Relaxed structures from a DFT study of interstitial Li in Al2O3 (R-3c)

They can include metastable forms and reference structures, such as a clean host or a free molecule. Learned potentials proposed many of the starting structures, and made any amorphous part.

A periodic cell (Al32LiO48, charge +1), relaxed in r2SCAN:
81
Lattice="-4.7595 -8.2436 0 -9.5189 0 0 -4.7595 -2.7479 -8.6638" pbc="T T T"
Al -9.519 -8.255 -8.437
Al -11.907 -4.118 -8.436
Al -7.131 -4.118 -8.436
Al -14.278 -8.246 -8.318
O -13.348 -9.623 -7.551
O -8.598 -9.617 -7.579
O -15.937 -8.364 -7.552
O -11.157 -8.352 -7.57
O -13.552 -6.75 -7.552
O -8.771 -6.759 -7.636
O -10.988 -5.515 -7.636
O -6.228 -5.489 -7.569
O -13.547 -4.236 -7.579
O -8.801 -4.22 -7.635
O -11.172 -2.65 -7.57
O -6.411 -2.64 -7.578
Al -11.898 -6.873 -6.737
Al -7.14 -6.87 -6.737
Al -9.521 -2.752 -6.737
Al -4.758 -2.75 -6.745
Al -9.522 -5.499 -6.479
Al -16.663 -9.619 -6.246
Al -11.896 -9.624 -6.247
Al -14.275 -5.492 -6.247
O -15.007 -9.744 -5.408
O -10.25 -9.736 -5.412
O -12.614 -8.128 -5.409
O -7.874 -8.121 -5.406
O -15.212 -6.863 -5.408
O -10.396 -6.832 -5.428
O -12.614 -5.609 -5.407
O -7.924 -5.591 -5.428
O -10.236 -4.07 -5.428
O -5.481 -4.011 -5.412
O -8.068 -2.761 -5.406
O -12.823 -2.744 -5.412
Al -9.524 -8.262 -4.583
Al -14.277 -8.244 -4.573
Al -11.909 -4.111 -4.582
Al -7.119 -4.119 -4.584
Li -9.492 -5.488 -4.332
Al -11.914 -6.874 -4.081
Al -7.125 -6.885 -4.08
Al -9.513 -2.731 -4.08
Al -4.757 -2.749 -4.089
O -6.214 -8.251 -3.251
O -10.97 -8.233 -3.256
O -13.554 -6.982 -3.252
O -6.424 -5.386 -3.257
O -3.825 -4.131 -3.254
O -11.162 -2.872 -3.256
O -6.422 -2.867 -3.256
O -8.786 -1.258 -3.251
O -4.029 -1.249 -3.254
O -8.802 -6.925 -3.235
O -11.113 -5.403 -3.236
O -8.641 -4.162 -3.236
Al -4.762 -5.503 -2.417
Al -7.142 -1.371 -2.417
Al -2.374 -1.376 -2.416
Al -9.522 -5.499 -2.184
Al -14.278 -8.244 -1.919
Al -9.517 -8.244 -1.925
Al -11.898 -4.125 -1.926
Al -7.142 -4.123 -1.926
O -12.626 -8.356 -1.085
O -7.865 -8.344 -1.093
O -5.492 -6.76 -1.084
O -12.811 -5.506 -1.094
O -5.487 -4.245 -1.111
O -7.881 -2.642 -1.093
O -3.101 -2.631 -1.111
O -10.44 -1.377 -1.084
O -5.691 -1.373 -1.112
O -10.238 -6.777 -1.028
O -8.053 -5.48 -1.028
O -10.269 -4.236 -1.027
Al -4.76 -2.75 -0.345
Al -11.908 -6.877 -0.226
Al -7.131 -6.876 -0.226
Al -9.52 -2.74 -0.227

A periodic cell (Al76LiO114, charge +1), relaxed in r2SCAN:
191
Lattice="7.1392 9.6176 4.3319 11.8987 -1.3739 -4.3319 -4.7595 10.9915 -4.3319" pbc="T T T"
O 7.87 8.13 -7.579
O 5.489 9.746 -7.583
O 8.06 10.988 -7.578
Al 7.141 9.614 -6.735
Al 7.138 6.873 -6.261
Al 4.758 10.983 -6.251
Al 9.521 10.992 -6.255
O 8.799 4.178 -5.426
O 6.219 5.499 -5.418
O 10.968 5.486 -5.411
O 8.789 6.741 -5.412
O 4.034 6.756 -5.415
O 1.653 8.356 -5.416
O 6.408 8.357 -5.417
O 11.166 8.351 -5.414
O 3.837 9.617 -5.416
O 8.595 9.618 -5.415
O 1.653 10.882 -5.419
O 6.41 10.889 -5.416
O 11.169 10.879 -5.414
O 4.039 12.463 -5.368
O 8.787 12.478 -5.419
O 10.975 13.74 -5.416
O 6.223 13.753 -5.368
O 8.79 15.002 -5.416
Al 7.124 4.134 -4.581
Al 11.919 4.13 -4.582
Al 0.003 8.247 -4.574
Al 4.758 8.241 -4.573
Al 9.517 8.246 -4.574
Al 2.37 12.358 -4.558
Al 7.15 12.361 -4.558
Al 11.894 12.366 -4.573
Al 9.521 16.487 -4.573
Li 9.533 2.753 -4.332
Al 11.915 1.361 -4.082
Al 4.757 5.495 -4.09
Al 9.521 5.517 -4.083
Al -2.379 9.62 -4.092
Al 2.377 9.614 -4.09
Al 7.139 9.612 -4.09
Al 11.896 9.617 -4.092
Al 9.523 13.738 -4.09
Al 11.9 17.859 -4.09
Al 4.759 13.739 -3.997
O 8.07 0.009 -3.253
O 12.615 2.862 -3.253
O 5.696 4.113 -3.251
O 7.872 5.373 -3.253
O 12.612 5.376 -3.252
O 5.49 6.976 -3.25
O 3.302 8.243 -3.25
O 8.062 8.238 -3.252
O 5.488 9.502 -3.252
O -1.657 13.63 -3.253
O 8.065 16.489 -3.252
O 10.251 17.753 -3.25
O 10.239 1.318 -3.239
O 7.92 2.84 -3.238
O 10.397 4.086 -3.239
O 3.107 5.383 -3.249
O 0.727 6.979 -3.246
O 10.251 6.982 -3.246
O -1.458 8.244 -3.248
O 12.821 8.246 -3.247
O 0.727 9.505 -3.248
O 10.248 9.502 -3.249
O -1.654 11.105 -3.249
O 3.103 11.096 -3.246
O 7.872 11.098 -3.25
O 12.627 11.103 -3.248
O 0.915 12.365 -3.25
O 5.687 12.357 -3.231
O 10.443 12.364 -3.247
O 3.099 13.627 -3.231
O 7.876 13.626 -3.246
O 12.63 13.627 -3.245
O 5.493 15.234 -3.231
O 10.248 15.225 -3.25
O 15.007 15.216 -3.248
O 12.823 16.487 -3.248
Al 4.756 2.748 -2.403
Al 14.278 2.748 -2.406
Al -2.378 6.878 -2.413
Al 2.38 6.872 -2.409
Al 7.139 6.869 -2.406
Al 11.901 6.872 -2.403
Al -0.005 10.989 -2.406
Al 4.756 10.978 -2.409
Al 9.524 10.988 -2.406
Al 14.27 10.988 -2.413
Al 2.37 15.123 -2.409
Al 7.152 15.117 -2.409
Al 11.896 15.113 -2.409
Al 9.519 19.235 -2.407
Al 9.517 2.747 -2.192
Al 4.759 -0.003 -1.923
Al 2.383 4.121 -1.929
Al 7.133 4.127 -1.919
Al 11.906 4.124 -1.919
Al -0.001 8.243 -1.926
Al 4.759 8.238 -1.926
Al 9.517 8.245 -1.923
Al 14.276 8.24 -1.929
Al 2.366 12.362 -1.923
Al 7.149 12.356 -1.923
Al 11.899 12.365 -1.925
Al -0.005 16.49 -1.926
Al 4.763 16.501 -1.923
Al 9.524 16.489 -1.926
O 4.032 1.487 -1.084
O 6.225 2.744 -1.084
O 1.443 2.757 -1.081
O -0.782 4.031 -1.093
O 4.033 4.011 -1.085
O 1.653 5.605 -1.087
O 6.41 5.608 -1.084
O 11.162 5.603 -1.085
O 15.93 5.611 -1.083
O 3.834 6.868 -1.083
O 8.597 6.867 -1.087
O 13.356 6.866 -1.086
O 1.646 8.129 -1.08
O 6.41 8.13 -1.084
O 11.171 8.13 -1.084
O 15.926 8.131 -1.086
O 4.028 9.723 -1.082
O 8.791 9.729 -1.082
O 13.565 9.736 -1.081
O 1.454 10.99 -1.08
O 6.22 10.983 -1.086
O 10.982 10.99 -1.082
O 15.779 11.027 -1.093
O 4.026 12.245 -1.101
O 8.793 12.252 -1.08
O 13.562 12.251 -1.079
O 11.176 13.848 -1.08
O 1.643 13.853 -1.086
O 6.42 13.851 -1.101
O 3.832 15.122 -1.101
O 8.603 15.114 -1.082
O 1.647 16.381 -1.082
O 6.416 16.382 -1.086
O 4.031 17.977 -1.08
O 6.217 19.236 -1.082
O 8.774 4.009 -1.036
Al 4.759 13.739 -0.335
Al 2.383 1.375 -0.243
Al 4.758 5.498 -0.241
Al 9.517 5.507 -0.226
Al 2.375 9.615 -0.242
Al 7.141 9.614 -0.242
Al 11.899 9.615 -0.242
Al 16.655 9.597 -0.25
Al 9.523 13.737 -0.242
Al 2.379 17.866 -0.242
Al 4.755 2.75 0.242
Al 2.38 6.873 0.242
Al 7.137 6.874 0.241
Al 11.903 6.872 0.242
Al 4.761 10.98 0.226
Al 9.52 10.989 0.24
Al 14.26 10.984 0.249
Al 2.369 15.118 0.226
Al 7.148 15.12 0.226
O 5.503 12.478 1.036
O 3.294 13.725 1.036
O 5.479 15.014 1.036
O 5.485 4.235 1.08
O 3.296 5.497 1.082
O 8.058 5.504 1.086
O 5.487 6.758 1.082
O 10.25 6.764 1.082
O 3.108 8.357 1.083
O 7.868 8.357 1.084
O 12.632 8.358 1.079
O 5.681 9.621 1.086
O 10.444 9.619 1.083
O 3.116 10.884 1.084
O 7.868 10.88 1.084
O 12.625 10.883 1.086
O 10.245 12.476 1.086
O 8.053 13.743 1.085
Al 4.761 8.242 1.923
Al 9.519 8.25 1.925
Al 7.145 12.36 1.919
Al 4.757 13.739 2.192
Al 7.139 9.618 2.406
O 8.788 9.511 3.25
O 6.216 8.25 3.252
O 6.407 11.115 3.253

A periodic cell (Al32LiO48, charge +1), relaxed in HSE06:
81
Lattice="-4.7595 -8.2436 0 -9.5189 0 0 -4.7595 -2.7479 -8.6638" pbc="T T T"
Al -9.52 -8.253 -8.435
Al -11.906 -4.12 -8.435
Al -7.132 -4.12 -8.434
Al -14.279 -8.246 -8.321
O -13.347 -9.62 -7.552
O -8.595 -9.616 -7.58
O -15.934 -8.363 -7.551
O -11.161 -8.352 -7.572
O -13.554 -6.752 -7.552
O -8.775 -6.755 -7.628
O -10.982 -5.513 -7.629
O -6.225 -5.491 -7.571
O -13.548 -4.237 -7.579
O -8.802 -4.223 -7.628
O -11.171 -2.647 -7.571
O -6.415 -2.637 -7.58
Al -11.899 -6.872 -6.736
Al -7.14 -6.87 -6.736
Al -9.519 -2.75 -6.736
Al -4.76 -2.749 -6.748
Al -9.522 -5.498 -6.47
Al -16.661 -9.618 -6.247
Al -11.897 -9.623 -6.247
Al -14.275 -5.494 -6.248
O -15.006 -9.745 -5.407
O -10.25 -9.737 -5.415
O -12.616 -8.127 -5.408
O -7.873 -8.123 -5.405
O -15.212 -6.865 -5.407
O -10.401 -6.834 -5.425
O -12.614 -5.612 -5.405
O -7.92 -5.593 -5.424
O -10.236 -4.066 -5.425
O -5.481 -4.013 -5.416
O -8.068 -2.76 -5.404
O -12.824 -2.744 -5.415
Al -9.525 -8.263 -4.585
Al -14.277 -8.245 -4.569
Al -11.911 -4.11 -4.585
Al -7.117 -4.117 -4.585
Li -9.498 -5.49 -4.332
Al -11.916 -6.875 -4.078
Al -7.124 -6.887 -4.078
Al -9.513 -2.729 -4.078
Al -4.759 -2.749 -4.094
O -10.969 -8.235 -3.259
O -6.423 -5.384 -3.259
O -3.825 -4.129 -3.256
O -11.164 -2.871 -3.258
O -6.421 -2.867 -3.255
O -4.031 -1.249 -3.256
O -6.212 -8.251 -3.248
O -13.556 -6.983 -3.247
O -8.801 -6.928 -3.238
O -11.118 -5.4 -3.238
O -8.637 -4.161 -3.238
O -8.787 -1.257 -3.248
Al -4.762 -5.5 -2.416
Al -7.14 -1.371 -2.415
Al -2.375 -1.376 -2.415
Al -9.522 -5.499 -2.193
Al -14.278 -8.246 -1.914
Al -9.518 -8.245 -1.928
Al -11.899 -4.124 -1.927
Al -7.14 -4.124 -1.927
O -12.623 -8.358 -1.082
O -7.867 -8.348 -1.091
O -5.49 -6.758 -1.084
O -12.813 -5.504 -1.091
O -5.485 -4.244 -1.112
O -7.877 -2.644 -1.093
O -3.104 -2.632 -1.112
O -10.443 -1.379 -1.083
O -5.69 -1.375 -1.111
O -10.237 -6.773 -1.035
O -8.058 -5.482 -1.035
O -10.264 -4.24 -1.034
Al -4.759 -2.75 -0.343
Al -11.906 -6.875 -0.228
Al -7.132 -6.876 -0.23
Al -9.518 -2.742 -0.229

A periodic cell (Al32LiO48, net moment 1 μB), relaxed in HSE06:
81
Lattice="-4.7595 -8.2436 0 -9.5189 0 0 -4.7595 -2.7479 -8.6638" pbc="T T T"
Al -9.519 -8.255 -8.435
Al -11.907 -4.119 -8.435
Al -7.131 -4.119 -8.434
Al -14.279 -8.246 -8.312
O -13.346 -9.623 -7.551
O -8.597 -9.617 -7.579
O -15.939 -8.364 -7.552
O -11.158 -8.354 -7.57
O -8.77 -6.758 -7.638
O -13.552 -6.748 -7.551
O -10.986 -5.516 -7.638
O -6.226 -5.489 -7.569
O -13.547 -4.236 -7.579
O -8.802 -4.218 -7.638
O -11.173 -2.649 -7.569
O -6.412 -2.639 -7.579
Al -11.897 -6.872 -6.738
Al -7.14 -6.869 -6.738
Al -9.52 -2.752 -6.737
Al -4.759 -2.75 -6.747
Al -9.522 -5.498 -6.481
Al -16.663 -9.618 -6.244
Al -11.896 -9.624 -6.245
Al -14.275 -5.493 -6.245
O -15.007 -9.746 -5.408
O -10.25 -9.737 -5.414
O -12.613 -8.126 -5.408
O -7.873 -8.121 -5.405
O -15.213 -6.863 -5.408
O -10.397 -6.83 -5.428
O -12.614 -5.61 -5.406
O -7.925 -5.591 -5.429
O -10.233 -4.071 -5.428
O -5.48 -4.011 -5.413
O -8.068 -2.761 -5.406
O -12.824 -2.744 -5.413
Al -9.525 -8.262 -4.586
Al -14.277 -8.245 -4.576
Al -11.909 -4.11 -4.586
Al -7.119 -4.119 -4.586
Li -9.501 -5.491 -4.331
Al -11.915 -6.874 -4.077
Al -7.126 -6.886 -4.077
Al -9.512 -2.732 -4.076
Al -4.758 -2.749 -4.087
O -10.969 -8.234 -3.257
O -13.556 -6.984 -3.25
O -6.424 -5.385 -3.257
O -3.824 -4.132 -3.255
O -11.164 -2.873 -3.257
O -6.424 -2.869 -3.256
O -4.03 -1.248 -3.255
O -6.212 -8.251 -3.249
O -8.803 -6.924 -3.235
O -11.113 -5.402 -3.234
O -8.641 -4.165 -3.235
O -8.787 -1.257 -3.25
Al -4.763 -5.502 -2.419
Al -7.141 -1.371 -2.419
Al -2.374 -1.376 -2.418
Al -9.521 -5.498 -2.182
Al -14.278 -8.245 -1.916
Al -9.518 -8.244 -1.926
Al -11.898 -4.125 -1.926
Al -7.142 -4.124 -1.926
O -12.625 -8.356 -1.084
O -7.865 -8.346 -1.094
O -5.49 -6.759 -1.084
O -12.812 -5.506 -1.094
O -5.486 -4.247 -1.112
O -7.88 -2.642 -1.094
O -3.099 -2.63 -1.111
O -10.44 -1.378 -1.084
O -5.692 -1.372 -1.112
O -10.236 -6.778 -1.025
O -8.053 -5.479 -1.025
O -10.269 -4.237 -1.025
Al -4.759 -2.75 -0.351
Al -11.907 -6.876 -0.228
Al -7.131 -6.876 -0.229
Al -9.519 -2.74 -0.228

A periodic cell (Al32LiO48, charge +1), relaxed in DD-RSH-CAM:
81
Lattice="-4.7595 -8.2436 0 -9.5189 0 0 -4.7595 -2.7479 -8.6638" pbc="T T T"
Al -9.52 -8.252 -8.435
Al -11.905 -4.12 -8.436
Al -7.133 -4.12 -8.435
Al -14.279 -8.245 -8.322
O -13.347 -9.619 -7.552
O -8.592 -9.616 -7.581
O -15.933 -8.363 -7.55
O -11.163 -8.352 -7.573
O -13.555 -6.751 -7.551
O -8.779 -6.752 -7.624
O -10.978 -5.511 -7.625
O -6.223 -5.493 -7.573
O -13.549 -4.239 -7.58
O -8.802 -4.227 -7.624
O -11.171 -2.645 -7.572
O -6.416 -2.634 -7.581
Al -11.899 -6.872 -6.734
Al -7.14 -6.87 -6.734
Al -9.518 -2.75 -6.734
Al -4.759 -2.749 -6.748
Al -9.522 -5.498 -6.469
Al -14.276 -5.495 -6.25
Al -16.661 -9.618 -6.25
Al -11.897 -9.623 -6.25
O -15.004 -9.747 -5.407
O -10.249 -9.739 -5.416
O -12.616 -8.126 -5.408
O -7.872 -8.122 -5.404
O -15.214 -6.866 -5.407
O -10.403 -6.834 -5.422
O -12.614 -5.614 -5.404
O -7.919 -5.595 -5.421
O -10.234 -4.065 -5.423
O -5.48 -4.012 -5.417
O -8.07 -2.759 -5.403
O -12.825 -2.744 -5.416
Al -9.525 -8.265 -4.584
Al -14.277 -8.245 -4.565
Al -11.912 -4.11 -4.584
Al -7.116 -4.116 -4.584
Li -9.498 -5.49 -4.332
Al -11.918 -6.876 -4.079
Al -7.122 -6.887 -4.079
Al -9.513 -2.727 -4.078
Al -4.759 -2.749 -4.098
O -10.967 -8.236 -3.26
O -6.423 -5.382 -3.261
O -3.823 -4.128 -3.256
O -11.166 -2.872 -3.259
O -6.421 -2.869 -3.255
O -4.032 -1.248 -3.256
O -6.211 -8.251 -3.246
O -13.557 -6.983 -3.246
O -8.802 -6.929 -3.241
O -11.119 -5.398 -3.24
O -8.636 -4.161 -3.241
O -8.787 -1.255 -3.246
Al -4.761 -5.499 -2.413
Al -7.14 -1.372 -2.413
Al -2.376 -1.376 -2.413
Al -9.522 -5.499 -2.194
Al -14.278 -8.246 -1.914
Al -9.519 -8.245 -1.929
Al -11.899 -4.124 -1.929
Al -7.14 -4.125 -1.929
O -12.622 -8.36 -1.081
O -7.868 -8.351 -1.09
O -5.489 -6.756 -1.083
O -12.815 -5.502 -1.09
O -5.483 -4.244 -1.112
O -7.875 -2.644 -1.092
O -3.105 -2.631 -1.113
O -10.446 -1.379 -1.081
O -5.691 -1.377 -1.112
O -10.237 -6.769 -1.039
O -8.062 -5.485 -1.039
O -10.26 -4.243 -1.038
Al -4.759 -2.75 -0.341
Al -11.905 -6.875 -0.227
Al -7.133 -6.876 -0.229
Al -9.518 -2.743 -0.228

A periodic cell (Al32LiO48, net moment 1 μB), relaxed in DD-RSH-CAM:
81
Lattice="-4.7595 -8.2436 0 -9.5189 0 0 -4.7595 -2.7479 -8.6638" pbc="T T T"
Al -9.519 -8.253 -8.434
Al -11.905 -4.12 -8.434
Al -7.133 -4.12 -8.434
Al -14.278 -8.245 -8.315
O -13.345 -9.621 -7.551
O -8.592 -9.616 -7.582
O -15.936 -8.365 -7.55
O -11.162 -8.353 -7.572
O -8.778 -6.751 -7.628
O -13.555 -6.748 -7.551
O -10.977 -5.512 -7.628
O -6.223 -5.492 -7.572
O -13.55 -4.239 -7.582
O -8.802 -4.227 -7.628
O -11.172 -2.644 -7.572
O -6.415 -2.634 -7.581
Al -11.898 -6.872 -6.735
Al -7.14 -6.87 -6.735
Al -9.519 -2.751 -6.735
Al -4.759 -2.75 -6.749
Al -9.521 -5.498 -6.474
Al -16.661 -9.618 -6.247
Al -11.897 -9.623 -6.248
Al -14.275 -5.494 -6.248
O -15.004 -9.749 -5.407
O -10.248 -9.741 -5.417
O -12.613 -8.124 -5.408
O -7.871 -8.121 -5.404
O -15.216 -6.865 -5.407
O -10.401 -6.832 -5.423
O -12.613 -5.614 -5.404
O -7.921 -5.595 -5.423
O -10.233 -4.068 -5.424
O -5.48 -4.01 -5.417
O -8.071 -2.759 -5.404
O -12.827 -2.744 -5.416
Al -9.525 -8.266 -4.587
Al -14.277 -8.245 -4.569
Al -11.913 -4.108 -4.587
Al -7.116 -4.117 -4.587
Li -9.504 -5.492 -4.332
Al -11.918 -6.876 -4.076
Al -7.123 -6.887 -4.076
Al -9.513 -2.728 -4.075
Al -4.758 -2.749 -4.094
O -10.966 -8.235 -3.259
O -6.424 -5.38 -3.259
O -3.821 -4.13 -3.256
O -11.166 -2.874 -3.259
O -6.423 -2.871 -3.256
O -4.033 -1.245 -3.256
O -6.21 -8.25 -3.246
O -13.557 -6.985 -3.247
O -8.804 -6.926 -3.24
O -11.116 -5.398 -3.239
O -8.637 -4.163 -3.24
O -8.789 -1.254 -3.246
Al -4.762 -5.501 -2.416
Al -7.141 -1.372 -2.416
Al -2.376 -1.376 -2.416
Al -9.521 -5.498 -2.189
Al -14.278 -8.245 -1.914
Al -9.518 -8.244 -1.928
Al -11.898 -4.124 -1.928
Al -7.14 -4.124 -1.928
O -12.622 -8.361 -1.081
O -7.866 -8.351 -1.091
O -5.488 -6.756 -1.082
O -12.815 -5.503 -1.091
O -5.483 -4.247 -1.113
O -7.876 -2.642 -1.091
O -3.101 -2.63 -1.112
O -10.445 -1.379 -1.081
O -5.693 -1.375 -1.113
O -10.236 -6.769 -1.036
O -8.062 -5.483 -1.035
O -10.26 -4.244 -1.035
Al -4.759 -2.75 -0.348
Al -11.905 -6.875 -0.228
Al -7.133 -6.875 -0.23
Al -9.519 -2.742 -0.229
